Computed properties of Ga5AlN2P4 (P3m1)

Ga5AlN2P4 was built from Ga5AlN2As4 (P3m1; itself made from GaAs by substitution) by replacing As by P.

Method
Structure relaxed by r2SCAN in the program VASP. Also run on that structure: the hybrid SCAN0 (VASP). Relaxed separately: PBEsol (VASP) and the machine-learned potential PET-MAD-S 1.6.

Computing times, on virtual CPUs of a shared AMD EPYC server
Method | k-points | One run
r2SCAN (VASP) | 10×10×2 | 3.7 min on 4 CPUs
PBEsol (VASP) | 10×10×2 | 4.3 min on 1 CPU
TASK (VASP) | 10×10×2 | 13 min on 6 CPUs
SCAN0 (VASP) | 6×6×1 | 9.6 min on 16 CPUs
HSE06 (VASP) | 10×10×2 | 48 min on 16 CPUs
PET-MAD-S 1.6 | n/a | under 1 s on 1 CPU
One run is the wall time to compute the 12-atom cell from scratch, at fixed geometry with those k-points, plus any analysis of its bands, orbitals and charges, which differs between methods. HSE06 (VASP) takes its exact exchange from every second k-point along each axis.

The formation energy's elemental references include orthorhombic P. SCAN0 is a global hybrid on the meta-GGA SCAN. SCAN0 typically makes a semiconductor's gap 0.7 eV too wide. A review of the runs doubts the band gap from SCAN0 (VASP), as the k-mesh, or the interpolation on it, may be too coarse.

Structure
Trigonal, P3m1 (No. 156), with a = 3.650 Å, c = 17.912 Å
N 1a (0, 0, 0.1091), 1c (2/3, 1/3, 0.9712)
Al 1c (2/3, 1/3, 0.3200)
Ga 1a (0, 0, 0.0009), 1b (1/3, 2/3, 0.1391), 1a (0, 0, 0.5014), 1b (1/3, 2/3, 0.6813), 1c (2/3, 1/3, 0.8618)
P 1b (1/3, 2/3, 0.2702), 1c (2/3, 1/3, 0.4515), 1a (0, 0, 0.6318), 1b (1/3, 2/3, 0.8116)

Al has 4 P at 2.29 to 2.35 Å.

Properties
Method | Band gap (eV) | Formation energy (eV/atom) | Volume per atom (Å³) | Bulk modulus (GPa)
r2SCAN | 0.00 | −0.379 | 17.22 | n/a
PBEsol | 0.00 | −0.289 | 17.12 | n/a
PET-MAD-S 1.6 | n/a | −0.385 | 17.14 | 101
SCAN0 | 0.69 | n/a | n/a | n/a

It has no band gap in r2SCAN. It has none in HSE06 either.

Stability
At 0 K, PET-MAD-S 1.6 finds no imaginary vibration in a supercell of 48 atoms.